Tetragonal Ca2CoMoO6 from first principles

This crystal was built from Sr2CoMoO6 (I4/m) by replacing Sr by Ca.

How was it computed?
The geometry is from r2SCAN (VASP, 520 eV cutoff) under symmetry constraints. Single-point runs followed with MS-PBEl (VASP). Values from PBEsol (VASP) and the machine-learned potential SevenNet-0 follow a separate relaxation.

Computing times, on virtual CPUs of a shared AMD EPYC server
Method | k-points | One run
r2SCAN (VASP) | 8×8×8 | not given
PBEsol (VASP) | 8×8×8 | not given
MS-PBEl (VASP) | 8×8×8 | not given
HSE06 (VASP) | 5×5×5 | not given
SevenNet-0 | n/a | under 1 s on 1 CPU
PBEsol+DMFT (w2dynamics) | 8×8×8 | 28 min on 8 CPUs
One run is the wall time to compute the 10-atom cell from scratch, at fixed geometry with those k-points, plus any analysis of its bands, orbitals and charges, which differs between methods. DMFT's k-points and times are for primitive cells, which can have fewer atoms, and one run covers its bands and all the iterations of its loop.

A machine-learned potential finds that this structure, once disturbed, distorts and gains at least 36 meV per atom. r2SCAN often misses the gap of magnetic compounds like this one. Optical values are for the mean permittivity over polarisations, from direct transitions, broadened by 0.1 eV or more, and lack excitons, local fields and phonons. They have a k-mesh of their own (12×12×12), which can leave them a few per cent off. Free electrons have Gaussian fillings of 0.2 eV here, and an assumed damping of 0.1 eV. In tests on transparent crystals, the index at 589 nm was typically 11% too high in PBEsol and 6% too high in r2SCAN. In tests on known metals, the reflectance of orange or red light was typically 5 points off, but up to 30 in coloured ones such as copper and gold. Where d or f shells are partly filled, semilocal DFT can put their empty levels several eV too low, or make an insulator a metal, and the spectrum is then far off. In tests on known crystals, the index and extinction at 193 nm were typically 0.1 off, and at times 0.6. MS-PBEl is a meta-GGA “made simple”, meant for molecules on metals. The spins were started parallel, and another order may lie lower.

Where are the atoms?
The crystal is tetragonal (I4/m). Its primitive cell in extended XYZ format, in Å:
10
Lattice="-2.676 2.676 3.9981 2.676 -2.676 3.9981 2.676 2.676 -3.9981" pbc="T T T"
O 0 0 2.079
O 0 0 5.918
O 1.017 1.719 0
O 1.659 0.957 3.998
O 3.633 1.017 0
O -0.957 1.659 3.998
Co 0 0 0
Ca 0 2.676 1.999
Ca 2.676 0 1.999
Mo 0 0 3.998

What does the calculation predict?
Property | Method and value
Formation energy (eV/atom) | r2SCAN gives −2.520, PBEsol gives −2.307
Spin moment per atom (μB) | r2SCAN gives 0.30, PBEsol gives 0.30, MS-PBEl gives 0.10
Volume per atom (Å³) | r2SCAN gives 11.45, PBEsol gives 11.22, SevenNet-0 gives 12.03
Reflectance at 589 nm (%) | r2SCAN gives 16.5, PBEsol gives 13.3
Refractive index at 589 nm | r2SCAN gives 2.18, PBEsol gives 2.07
Extinction coefficient at 193 nm | r2SCAN gives 0.96, PBEsol gives 0.96

It has no band gap in r2SCAN, and the states at the Fermi level are mainly Co d. Dynamical mean-field theory (PBEsol+DMFT in w2dynamics; U = 8.1 eV and J = 0.88 eV on Co d; U = 3.7 eV and J = 0.53 eV on Mo d; a static U of 8 eV on O p) describes the paramagnet at 600 K. Such results depend on U and J, and a gap is typically 0.6 eV off. The paramagnet is an insulator, whose states are 70% Co and Mo d just below the gap and 71% just above. It has a gap of about 1.4 eV and unscreened d moments of up to 2.8 μB.

What is known of its stability?
At 0 K, SevenNet-0 finds it unstable, with imaginary vibration at the zone centre (down to 139i cm⁻¹).